Relaxed structures: SnGeSi4

The amount of P in SnGeSi4 was varied, by putting it in place of one Si atom (site 6 of 8) in cells of 36 and 12 atoms. In each cell the atoms and the lattice relaxed.

P substituting for Si (site 6 of 8) in SnGeSi4 (P3m1), 4.17% P, relaxed in r2SCAN (VASP):
{"group": "P31m", "cell": {"a": 6.952, "c": 19.562}, "sites": [["Ge", "3c", 0, 0.3307, 0.6181], ["Ge", "3c", 0, 0.6655, 0.5774], ["P", "1a", 0, 0, 0.8056], ["Si", "1a", 0, 0, 0.2985], ["Si", "1a", 0, 0, 0.4183], ["Si", "1a", 0, 0, 0.9247], ["Si", "2b", "1/3", "2/3", 0.2982], ["Si", "2b", "1/3", "2/3", 0.4178], ["Si", "2b", "1/3", "2/3", 0.806], ["Si", "2b", "1/3", "2/3", 0.9249], ["Si", "3c", 0, 0.3329, 0.1146], ["Si", "3c", 0, 0.6662, 0.4544], ["Si", "3c", 0, 0.6664, 0.9587], ["Si", "3c", 0, 0.6687, 0.0791], ["Sn", "3c", 0, 0.3331, 0.2476], ["Sn", "3c", 0, 0.3344, 0.7532]]}

P substituting for Si (site 6 of 8) in SnGeSi4 (P3m1), 4.17% P, relaxed in PBEsol (VASP):
{"group": "P31m", "cell": {"a": 6.94, "c": 19.513}, "sites": [["Ge", "3c", 0, 0.3305, 0.6181], ["Ge", "3c", 0, 0.6652, 0.5774], ["P", "1a", 0, 0, 0.8059], ["Si", "1a", 0, 0, 0.2984], ["Si", "1a", 0, 0, 0.4184], ["Si", "1a", 0, 0, 0.9251], ["Si", "2b", "1/3", "2/3", 0.298], ["Si", "2b", "1/3", "2/3", 0.4178], ["Si", "2b", "1/3", "2/3", 0.8063], ["Si", "2b", "1/3", "2/3", 0.9254], ["Si", "3c", 0, 0.333, 0.1144], ["Si", "3c", 0, 0.6661, 0.4541], ["Si", "3c", 0, 0.6664, 0.9587], ["Si", "3c", 0, 0.6689, 0.0792], ["Sn", "3c", 0, 0.3331, 0.2472], ["Sn", "3c", 0, 0.3341, 0.7532]]}

P substituting for Si (site 6 of 8) in SnGeSi4 (P3m1), 12.5% P, relaxed in r2SCAN (VASP):
12
Lattice="3.972 0 0 -1.986 -3.4398 0 0 0 -19.8156" pbc="T T T"
Si 0 -2.293 -18.24
Si 0 0 -17.525
Sn 0 0 -14.929
Si 1.986 -1.147 -13.911
Si 1.986 -1.147 -11.57
Si 0 -2.293 -10.839
Ge 0 -2.293 -8.432
Ge 0 0 -7.599
Sn 0 0 -4.911
P 1.986 -1.147 -3.747
Si 1.986 -1.147 -1.454
Si 0 -2.293 -0.784

P substituting for Si (site 6 of 8) in SnGeSi4 (P3m1), 12.5% P, relaxed in PBEsol (VASP):
12
Lattice="3.9662 0 0 -1.9831 -3.4349 0 0 0 -19.7399" pbc="T T T"
Si 0 -2.29 -18.175
Si 0 0 -17.471
Sn 0 0 -14.884
Si 1.983 -1.145 -13.86
Si 1.983 -1.145 -11.519
Si 0 -2.29 -10.793
Ge 0 -2.29 -8.388
Ge 0 0 -7.558
Sn 0 0 -4.889
P 1.983 -1.145 -3.734
Si 1.983 -1.145 -1.442
Si 0 -2.29 -0.792
